Relaxed structures: Sr2RuO4

In Sr2RuO4, every Sr atom was replaced by Ca, Ba or Pb. Each began in the structure of Sr2RuO4, and the atoms and the lattice relaxed within its symmetry.

Ca2RuO4 (I4/mmm), spin-polarized, unstable to distortion according to a learned potential, relaxed in PBE (VASP):
{"group": "I4/mmm", "cell": {"a": 3.819, "c": 12.252}, "sites": [["Ca", "4e", 0, 0, 0.3501], ["O", "4c", 0, 0.5, 0], ["O", "4e", 0, 0, 0.1689], ["Ru", "2a", 0, 0, 0]]}

Ba2RuO4 (I4/mmm), spin-polarized, relaxed in PBE (VASP):
{"group": "I4/mmm", "cell": {"a": 4.021, "c": 13.594}, "sites": [["Ba", "4e", 0, 0, 0.3547], ["O", "4c", 0, 0.5, 0], ["O", "4e", 0, 0, 0.1533], ["Ru", "2a", 0, 0, 0]]}

Ba2RuO4 (I4/mmm), held on the lattice of Sr2RuO4, relaxed in PBE (VASP):
{"group": "I4/mmm", "cell": {"a": 3.883, "c": 12.911}, "sites": [["Ba", "4e", 0, 0, 0.3523], ["O", "4c", 0, 0.5, 0], ["O", "4e", 0, 0, 0.1577], ["Ru", "2a", 0, 0, 0]]}
